Relaxed structures: K4V2O7

The amount of Se in K4V2O7 was varied, by putting it in place of one O atom (site 1 of 3) in cells of 52 and 13 atoms. In each cell the atoms and the lattice relaxed.

K4V2O7 (C2/m), relaxed in HSE06 (our DFT code):
{"group": "C2/m", "cell": {"a": 10.341, "b": 6.261, "c": 7.275, "beta": 101.46}, "sites": [["K", "2a", 0, 0, 0], ["K", "2c", 0, 0, 0.5], ["K", "4i", 0.1789, 0.5, 0.6959], ["O", "2b", 0, 0.5, 0], ["O", "4i", 0.2177, 0, 0.8602], ["O", "8j", 0.1172, 0.2816, 0.3248], ["V", "4i", 0.1352, 0.5, 0.2002]]}

K4V2O7 (C2/m), relaxed in PBEsol (our DFT code):
{"group": "C2/m", "cell": {"a": 10.301, "b": 6.185, "c": 7.191, "beta": 101.82}, "sites": [["K", "2a", 0, 0, 0], ["K", "2c", 0, 0, 0.5], ["K", "4i", 0.1781, 0.5, 0.6967], ["O", "2b", 0, 0.5, 0], ["O", "4i", 0.2137, 0, 0.8599], ["O", "8j", 0.1199, 0.2773, 0.3293], ["V", "4i", 0.1373, 0.5, 0.2019]]}

K4V2O7 (C2/m), relaxed in r2SCAN (our DFT code):
{"group": "C2/m", "cell": {"a": 10.327, "b": 6.199, "c": 7.209, "beta": 102.12}, "sites": [["K", "2a", 0, 0, 0], ["K", "2c", 0, 0, 0.5], ["K", "4i", 0.1765, 0.5, 0.699], ["O", "2b", 0, 0.5, 0], ["O", "4i", 0.2139, 0, 0.8587], ["O", "8j", 0.1199, 0.2781, 0.329], ["V", "4i", 0.1377, 0.5, 0.2025]]}

K4V2O7 (C2/m), relaxed in r2SCAN+rVV10 (our DFT code):
{"group": "C2/m", "cell": {"a": 10.286, "b": 6.138, "c": 7.143, "beta": 102.52}, "sites": [["K", "2a", 0, 0, 0], ["K", "2c", 0, 0, 0.5], ["K", "4i", 0.1748, 0.5, 0.7014], ["O", "2b", 0, 0.5, 0], ["O", "4i", 0.2121, 0, 0.8584], ["O", "8j", 0.1217, 0.2763, 0.3313], ["V", "4i", 0.1393, 0.5, 0.2039]]}

K4V2O7 (C2/m), relaxed in HISS (our DFT code):
{"group": "C2/m", "cell": {"a": 10.292, "b": 6.224, "c": 7.223, "beta": 101.47}, "sites": [["K", "2a", 0, 0, 0], ["K", "2c", 0, 0, 0.5], ["K", "4i", 0.1789, 0.5, 0.6962], ["O", "2b", 0, 0.5, 0], ["O", "4i", 0.218, 0, 0.861], ["O", "8j", 0.1178, 0.2817, 0.325], ["V", "4i", 0.1356, 0.5, 0.2005]]}

K4V2O7 (C2/m), relaxed in vdW-DF-cx (SIESTA):
{"group": "C2/m", "cell": {"a": 10.367, "b": 6.196, "c": 7.231, "beta": 102.48}, "sites": [["K", "2a", 0, 0, 0], ["K", "2c", 0, 0, 0.5], ["K", "4i", 0.175, 0.5, 0.7013], ["O", "2b", 0, 0.5, 0], ["O", "4i", 0.2129, 0, 0.8582], ["O", "8j", 0.1205, 0.2764, 0.3302], ["V", "4i", 0.1383, 0.5, 0.2032]]}

Se substituting for O (site 1 of 3) in K4V2O7 (C2/m), 3.57% Se, relaxed in HSE06 (our DFT code):
{"group": "C2/m", "cell": {"a": 14.872, "b": 12.587, "c": 10.447, "beta": 99.39}, "sites": [["K", "2a", 0, 0, 0], ["K", "2b", 0, 0.5, 0], ["K", "4f", 0.25, 0.25, 0.5], ["K", "4h", 0, 0.2632, 0.5], ["K", "4i", 0.1343, 0.5, 0.3007], ["K", "4i", 0.1702, 0, 0.323], ["K", "4i", 0.248, 0.5, 0.9934], ["K", "8j", 0.1537, 0.2593, 0.8256], ["O", "2d", 0, 0.5, 0.5], ["O", "4g", 0, 0.2219, 0], ["O", "4i", 0.0663, 0.5, 0.7757], ["O", "4i", 0.1027, 0, 0.8156], ["O", "8j", 0.0618, 0.2621, 0.2729], ["O", "8j", 0.1453, 0.3586, 0.0887], ["O", "8j", 0.1582, 0.3909, 0.612], ["O", "8j", 0.1666, 0.1443, 0.1313], ["O", "8j", 0.1901, 0.1079, 0.6472], ["Se", "2c", 0, 0, 0.5], ["V", "4i", 0.0971, 0.5, 0.6301], ["V", "4i", 0.1305, 0, 0.6689], ["V", "8j", 0.0951, 0.2476, 0.1293]]}

Se substituting for O (site 1 of 3) in K4V2O7 (C2/m), 3.57% Se, relaxed in PBEsol (our DFT code):
{"group": "C2/m", "cell": {"a": 14.729, "b": 12.444, "c": 10.369, "beta": 99.81}, "sites": [["K", "2a", 0, 0, 0], ["K", "2b", 0, 0.5, 0], ["K", "4f", 0.25, 0.25, 0.5], ["K", "4h", 0, 0.2641, 0.5], ["K", "4i", 0.1345, 0.5, 0.3013], ["K", "4i", 0.1707, 0, 0.3253], ["K", "4i", 0.2467, 0.5, 0.9904], ["K", "8j", 0.1542, 0.2578, 0.8271], ["O", "2d", 0, 0.5, 0.5], ["O", "4g", 0, 0.2217, 0], ["O", "4i", 0.0666, 0.5, 0.7806], ["O", "4i", 0.1034, 0, 0.8196], ["O", "8j", 0.0629, 0.2626, 0.2777], ["O", "8j", 0.1474, 0.3608, 0.0907], ["O", "8j", 0.16, 0.3889, 0.6149], ["O", "8j", 0.169, 0.1426, 0.1335], ["O", "8j", 0.192, 0.1098, 0.6487], ["Se", "2c", 0, 0, 0.5], ["V", "4i", 0.0977, 0.5, 0.6327], ["V", "4i", 0.1308, 0, 0.67], ["V", "8j", 0.0961, 0.2477, 0.1314]]}

Se substituting for O (site 1 of 3) in K4V2O7 (C2/m), 3.57% Se, relaxed in r2SCAN (our DFT code):
{"group": "C2/m", "cell": {"a": 14.775, "b": 12.489, "c": 10.385, "beta": 100.22}, "sites": [["K", "2a", 0, 0, 0], ["K", "2b", 0, 0.5, 0], ["K", "4f", 0.25, 0.25, 0.5], ["K", "4h", 0, 0.2642, 0.5], ["K", "4i", 0.1339, 0.5, 0.3031], ["K", "4i", 0.1697, 0, 0.327], ["K", "4i", 0.2448, 0.5, 0.9861], ["K", "8j", 0.1542, 0.2566, 0.8288], ["O", "2d", 0, 0.5, 0.5], ["O", "4g", 0, 0.2232, 0], ["O", "4i", 0.0681, 0.5, 0.7812], ["O", "4i", 0.1042, 0, 0.82], ["O", "8j", 0.064, 0.2641, 0.2779], ["O", "8j", 0.1483, 0.3601, 0.0909], ["O", "8j", 0.16, 0.3895, 0.6149], ["O", "8j", 0.1682, 0.1428, 0.134], ["O", "8j", 0.1921, 0.1094, 0.6491], ["Se", "2c", 0, 0, 0.5], ["V", "4i", 0.0982, 0.5, 0.6331], ["V", "4i", 0.1315, 0, 0.671], ["V", "8j", 0.0966, 0.2483, 0.132]]}

Se substituting for O (site 1 of 3) in K4V2O7 (C2/m), 3.57% Se, relaxed in r2SCAN+rVV10 (our DFT code):
{"group": "C2/m", "cell": {"a": 14.652, "b": 12.378, "c": 10.327, "beta": 100.65}, "sites": [["K", "2a", 0, 0, 0], ["K", "2b", 0, 0.5, 0], ["K", "4f", 0.25, 0.25, 0.5], ["K", "4h", 0, 0.2641, 0.5], ["K", "4i", 0.1333, 0.5, 0.3051], ["K", "4i", 0.1686, 0, 0.3289], ["K", "4i", 0.2435, 0.5, 0.9829], ["K", "8j", 0.1536, 0.2556, 0.8307], ["O", "2d", 0, 0.5, 0.5], ["O", "4g", 0, 0.2241, 0], ["O", "4i", 0.0688, 0.5, 0.7836], ["O", "4i", 0.1044, 0, 0.822], ["O", "8j", 0.0649, 0.2649, 0.2804], ["O", "8j", 0.1501, 0.3608, 0.0925], ["O", "8j", 0.161, 0.3886, 0.6166], ["O", "8j", 0.1689, 0.1419, 0.1354], ["O", "8j", 0.1931, 0.1102, 0.6505], ["Se", "2c", 0, 0, 0.5], ["V", "4i", 0.0989, 0.5, 0.6348], ["V", "4i", 0.1322, 0, 0.6725], ["V", "8j", 0.0974, 0.2487, 0.1336]]}

Se substituting for O (site 1 of 3) in K4V2O7 (C2/m), 3.57% Se, relaxed in HISS (our DFT code):
{"group": "C2/m", "cell": {"a": 14.775, "b": 12.518, "c": 10.394, "beta": 99.38}, "sites": [["K", "2a", 0, 0, 0], ["K", "2b", 0, 0.5, 0], ["K", "4f", 0.25, 0.25, 0.5], ["K", "4h", 0, 0.2635, 0.5], ["K", "4i", 0.1341, 0.5, 0.3003], ["K", "4i", 0.1702, 0, 0.3229], ["K", "4i", 0.248, 0.5, 0.9929], ["K", "8j", 0.1539, 0.2594, 0.8257], ["O", "2d", 0, 0.5, 0.5], ["O", "4g", 0, 0.2222, 0], ["O", "4i", 0.0661, 0.5, 0.7755], ["O", "4i", 0.1025, 0, 0.8156], ["O", "8j", 0.0614, 0.2624, 0.2726], ["O", "8j", 0.1453, 0.3586, 0.089], ["O", "8j", 0.1582, 0.3911, 0.6124], ["O", "8j", 0.1667, 0.1446, 0.1317], ["O", "8j", 0.1902, 0.1078, 0.6478], ["Se", "2c", 0, 0, 0.5], ["V", "4i", 0.0972, 0.5, 0.6305], ["V", "4i", 0.1307, 0, 0.6695], ["V", "8j", 0.0952, 0.2477, 0.1296]]}

Se substituting for O (site 1 of 3) in K4V2O7 (C2/m), 14.3% Se, relaxed in HSE06 (our DFT code) (doubtful):
{"group": "C2/m", "cell": {"a": 10.301, "b": 6.44, "c": 8.206, "beta": 96.24}, "sites": [["K", "2a", 0, 0, 0], ["K", "2c", 0, 0, 0.5], ["K", "4i", 0.1705, 0.5, 0.6617], ["O", "4i", 0.1869, 0, 0.7963], ["O", "8j", 0.1286, 0.2898, 0.3487], ["Se", "2b", 0, 0.5, 0], ["V", "4i", 0.1592, 0.5, 0.2419]]}

Se substituting for O (site 1 of 3) in K4V2O7 (C2/m), 14.3% Se, relaxed in PBEsol (our DFT code):
{"group": "C2/m", "cell": {"a": 10.171, "b": 6.373, "c": 8.141, "beta": 96.58}, "sites": [["K", "2a", 0, 0, 0], ["K", "2c", 0, 0, 0.5], ["K", "4i", 0.1688, 0.5, 0.6596], ["O", "4i", 0.1818, 0, 0.7951], ["O", "8j", 0.1297, 0.2862, 0.3512], ["Se", "2b", 0, 0.5, 0], ["V", "4i", 0.1604, 0.5, 0.2418]]}

Se substituting for O (site 1 of 3) in K4V2O7 (C2/m), 14.3% Se, relaxed in r2SCAN (our DFT code):
{"group": "C2/m", "cell": {"a": 10.139, "b": 6.406, "c": 8.222, "beta": 96.76}, "sites": [["K", "2a", 0, 0, 0], ["K", "2c", 0, 0, 0.5], ["K", "4i", 0.1671, 0.5, 0.6587], ["O", "4i", 0.181, 0, 0.7918], ["O", "8j", 0.1289, 0.2877, 0.3505], ["Se", "2b", 0, 0.5, 0], ["V", "4i", 0.1606, 0.5, 0.2428]]}

Se substituting for O (site 1 of 3) in K4V2O7 (C2/m), 14.3% Se, relaxed in r2SCAN+rVV10 (our DFT code):
{"group": "C2/m", "cell": {"a": 10.043, "b": 6.353, "c": 8.187, "beta": 96.97}, "sites": [["K", "2a", 0, 0, 0], ["K", "2c", 0, 0, 0.5], ["K", "4i", 0.1653, 0.5, 0.6589], ["O", "4i", 0.1782, 0, 0.7905], ["O", "8j", 0.1294, 0.2862, 0.3512], ["Se", "2b", 0, 0.5, 0], ["V", "4i", 0.1618, 0.5, 0.2434]]}

Se substituting for O (site 1 of 3) in K4V2O7 (C2/m), 14.3% Se, relaxed in HISS (our DFT code):
{"group": "C2/m", "cell": {"a": 10.231, "b": 6.411, "c": 8.171, "beta": 96.26}, "sites": [["K", "2a", 0, 0, 0], ["K", "2c", 0, 0, 0.5], ["K", "4i", 0.1705, 0.5, 0.6608], ["O", "4i", 0.1868, 0, 0.7961], ["O", "8j", 0.1288, 0.2903, 0.3486], ["Se", "2b", 0, 0.5, 0], ["V", "4i", 0.1595, 0.5, 0.2422]]}

Se substituting for O (site 1 of 3) in K4V2O7 (C2/m), 14.3% Se, relaxed in vdW-DF-cx (SIESTA):
{"group": "C2/m", "cell": {"a": 10.186, "b": 6.397, "c": 8.222, "beta": 97.06}, "sites": [["K", "2a", 0, 0, 0], ["K", "2c", 0, 0, 0.5], ["K", "4i", 0.1657, 0.5, 0.6609], ["O", "4i", 0.1798, 0, 0.7921], ["O", "8j", 0.1293, 0.2856, 0.3507], ["Se", "2b", 0, 0.5, 0], ["V", "4i", 0.1614, 0.5, 0.2427]]}
